Crystal record: TaWCN (P-6m2)

The starting structure is that of WN (P-6m2), with 1/2 of the N replaced by C and 1/2 of the W replaced by Ta in one ordered arrangement.

How was it computed?
Structure relaxed by r2SCAN in our DFT code. Relaxed separately: PBEsol (our DFT code).

Computing times, on virtual CPUs of a shared AMD EPYC server
Method | k-points | One run
r2SCAN (our DFT code) | 15×15×4 | 65 s on 1 CPU
PBEsol (our DFT code) | 15×15×4 | 42 s on 1 CPU
MS1 (VASP) | 15×15×4 | not given
TPSS (VASP) | 15×15×4 | not given
HSE06 (our DFT code) | 12×12×3 | 44 s on 4 CPUs
One run is the wall time to compute the 8-atom cell from scratch, at fixed geometry with those k-points, plus any analysis of its bands, orbitals and charges, which differs between methods.

The formation energy's elemental references include diamond-cubic C. The resistivity is only the part that phonons cause in a perfect, ordered crystal, by the Boltzmann equation with harmonic phonons and no thermal expansion. In tests, half of 74 compounds measured 1.1 to 2 times r2SCAN's value, or 1.2 to 2.1 times PBEsol's, in part from their defects. A quarter measured more, carbides often several times as much, and a few about a third less than was computed. Spin-orbit coupling is left out, and can matter with Ta or W: in tests with Ta, W, Re, Ir and Pt, leaving it out put the resistivity 4 to 36% low. The mean over directions is the inverse of the mean conductivity, and is near a polycrystal's value.

Where are the atoms?
{"space_group": "P-6m2 (No. 187)", "abc_angstrom": [2.932, 2.932, 11.479], "angles": [90, 90, 120], "sites": [["C", "2i", 0.6667, 0.3333, 0.122], ["N", "2i", 0.6667, 0.3333, 0.3831], ["Ta", "2g", 0, 0, 0.2474], ["W", "1a", 0, 0, 0], ["W", "1b", 0, 0, 0.5]]}

What does the calculation predict?
Property | r2SCAN | PBEsol
Formation energy (eV/atom) | −0.623 | −0.636
Volume per atom (Å³) | 10.68 | 10.53
Resistivity from phonons at 300 K (mean over directions), in μΩ cm | n/a | 24.9
Bulk modulus (GPa) | n/a | 369

It has no band gap in r2SCAN, and the states at the Fermi level are mainly Ta d and W d. It has none in HSE06 either. The machine-learned potential SevenNet-0 disagrees on the formation energy, giving −0.340 eV/atom. MS1 in the program VASP disagrees on the formation energy, giving −0.405 eV/atom.

What is known of its stability?
At 0 K, r2SCAN finds no imaginary vibration in a supercell of 400 atoms.